Relaxed structures: SrGaAlTe4

In SrGaAlTe4, one Sr atom in 4 was replaced by Cs or La. All runs used one cell of 28 atoms, in which the atoms and the lattice relaxed.

Cs substituting for Sr in SrGaAlTe4 (I222), 1 in 4, relaxed in PBE (GPAW):
{"group": "F222", "cell": {"a": 13.518, "b": 17.08, "c": 17.141}, "sites": [["Al", "8g", 0, 0, 0.2543], ["Al", "8h", 0.25, 0.25, 0.0066], ["Cs", "4a", 0, 0, 0], ["Ga", "8f", 0, 0.2459, 0.5], ["Ga", "8i", 0.25, 0.007, 0.75], ["Sr", "4b", 0, 0, 0.5], ["Sr", "4c", 0.25, 0.25, 0.25], ["Sr", "4d", 0.25, 0.25, 0.75], ["Te", "16k", 0.12, 0.0935, 0.826], ["Te", "16k", 0.1217, 0.1731, 0.0928], ["Te", "16k", 0.1299, 0.0819, 0.3373], ["Te", "16k", 0.1313, 0.162, 0.5812]]}

La substituting for Sr in SrGaAlTe4 (I222), 1 in 4, relaxed in PBE (GPAW):
{"group": "F222", "cell": {"a": 13.537, "b": 16.544, "c": 16.612}, "sites": [["Al", "8g", 0, 0, 0.2486], ["Al", "8h", 0.25, 0.25, 0.5037], ["Ga", "8f", 0, 0.2494, 0], ["Ga", "8i", 0.25, 0.0028, 0.25], ["La", "4a", 0, 0, 0], ["Sr", "4b", 0, 0, 0.5], ["Sr", "4c", 0.25, 0.25, 0.25], ["Sr", "4d", 0.25, 0.25, 0.75], ["Te", "16k", 0.1207, 0.0901, 0.337], ["Te", "16k", 0.1231, 0.0851, 0.8424], ["Te", "16k", 0.1245, 0.162, 0.5896], ["Te", "16k", 0.1273, 0.1581, 0.084]]}
